Relaxed structures: MoTaTe4

In MoTaTe4, one Mo atom in 4 was replaced by Sc, Cr or Sb. All runs used one cell of 24 atoms, in which the atoms and the lattice relaxed.

Sc substituting for Mo in MoTaTe4 (P-6m2), 1 in 4, relaxed in rev-vdW-DF2 (VASP):
{"group": "P-6m2", "cell": {"a": 7.303, "c": 13.764}, "sites": [["Mo", "3k", 0.0127, 0.5063, 0.5], ["Sc", "1b", 0, 0, 0.5], ["Ta", "1e", "2/3", "1/3", 0], ["Ta", "3j", 0.1764, 0.3528, 0], ["Te", "2g", 0, 0, 0.126], ["Te", "2i", "2/3", "1/3", 0.3767], ["Te", "6n", 0.1708, 0.3416, 0.3657], ["Te", "6n", 0.5012, 0.0023, 0.1363]]}

Cr substituting for Mo in MoTaTe4 (P-6m2), 1 in 4, relaxed in rev-vdW-DF2 (VASP) (doubtful):
{"group": "P-6m2", "cell": {"a": 7.206, "c": 13.815}, "sites": [["Cr", "1b", 0, 0, 0.5], ["Mo", "3k", 0.5019, 0.0038, 0.5], ["Ta", "1e", "2/3", "1/3", 0], ["Ta", "3j", 0.1755, 0.351, 0], ["Te", "2g", 0, 0, 0.1275], ["Te", "2i", "2/3", "1/3", 0.3694], ["Te", "6n", 0.1624, 0.3249, 0.3739], ["Te", "6n", 0.5007, 0.0015, 0.137]]}

Sb substituting for Mo in MoTaTe4 (P-6m2), 1 in 4, relaxed in rev-vdW-DF2 (VASP):
{"group": "P-6m2", "cell": {"a": 7.399, "c": 13.619}, "sites": [["Mo", "3k", 0.0107, 0.5053, 0.5], ["Sb", "1b", 0, 0, 0.5], ["Ta", "1e", "2/3", "1/3", 0], ["Ta", "3j", 0.1574, 0.3148, 0], ["Te", "2g", 0, 0, 0.1406], ["Te", "2i", "2/3", "1/3", 0.3752], ["Te", "6n", 0.0014, 0.5007, 0.131], ["Te", "6n", 0.1801, 0.3602, 0.3636]]}
